Relaxed structures: MgZn2O3

In MgZn2O3, every O atom was replaced by S, Se or Te. Each began in the structure of MgZn2O3, and the atoms and the lattice relaxed within its symmetry.

MgZn2S3 (Imm2), relaxed in PBEsol (VASP):
{"group": "Imm2", "cell": {"a": 3.85, "b": 11.578, "c": 5.469}, "sites": [["Mg", "2a", 0, 0, 0.9999], ["S", "2b", 0, 0.5, 0.2312], ["S", "4d", 0, 0.1721, 0.259], ["Zn", "4d", 0, 0.3314, 0.0005]]}

MgZn2Se3 (Imm2), relaxed in PBEsol (VASP):
{"group": "Imm2", "cell": {"a": 4.048, "b": 12.181, "c": 5.756}, "sites": [["Mg", "2a", 0, 0, 0.0002], ["Se", "2b", 0, 0.5, 0.7691], ["Se", "4d", 0, 0.1721, 0.741], ["Zn", "4d", 0, 0.3313, 0.9994]]}
